Relaxed structures: In2Ga3AlN6

In In2Ga3AlN6, a fraction x of the In atoms was replaced by Sc. Every composition used one cell of 12 atoms with 2 of these sites, and the atoms and the lattice relaxed.

Sc2Ga3AlN6 (Cm), relaxed in PBEsol (VASP):
{"group": "Cm", "cell": {"a": 16.974, "b": 3.243, "c": 5.615, "beta": 109.27}, "sites": [["Al", "2a", 0.1622, 0, 0.4952], ["Ga", "2a", 0.0035, 0.5, 0.5025], ["Ga", "2a", 0.0035, 0, 0.0042], ["Ga", "2a", 0.1636, 0.5, 0.9968], ["N", "2a", 0.0419, 0.5, 0.875], ["N", "2a", 0.0437, 0, 0.377], ["N", "2a", 0.1998, 0.5, 0.3746], ["N", "2a", 0.2014, 0, 0.8598], ["N", "2a", 0.3818, 0, 0.3824], ["N", "2a", 0.3822, 0.5, 0.8821], ["Sc", "2a", 0.3329, 0.5, 0.5003], ["Sc", "2a", 0.3336, 0, 0.0001]]}
